Relaxed structures: SnGe2SiO8

The Si and Ge atoms of SnGe2SiO8 were arranged in different patterns on the sites that they share. All patterns used one cell of 24 atoms with 6 of these sites, and the atoms and the lattice relaxed.

SnGe2SiO8 (Immm), relaxed in PBEsol:
{"group": "Immm", "cell": {"a": 6.247, "b": 6.364, "c": 11.685}, "sites": [["Ge", "2b", 0, 0.5, 0.5], ["Ge", "2d", 0, 0.5, 0], ["Ge", "4i", 0, 0, 0.1247], ["O", "4g", 0, 0.1962, 0], ["O", "4h", 0, 0.1841, 0.5], ["O", "8l", 0, 0.1783, 0.2583], ["O", "8m", 0.2014, 0.5, 0.3831], ["O", "8m", 0.2084, 0.5, 0.1171], ["Si", "4i", 0, 0, 0.3814], ["Sn", "4j", 0, 0.5, 0.2489]]}
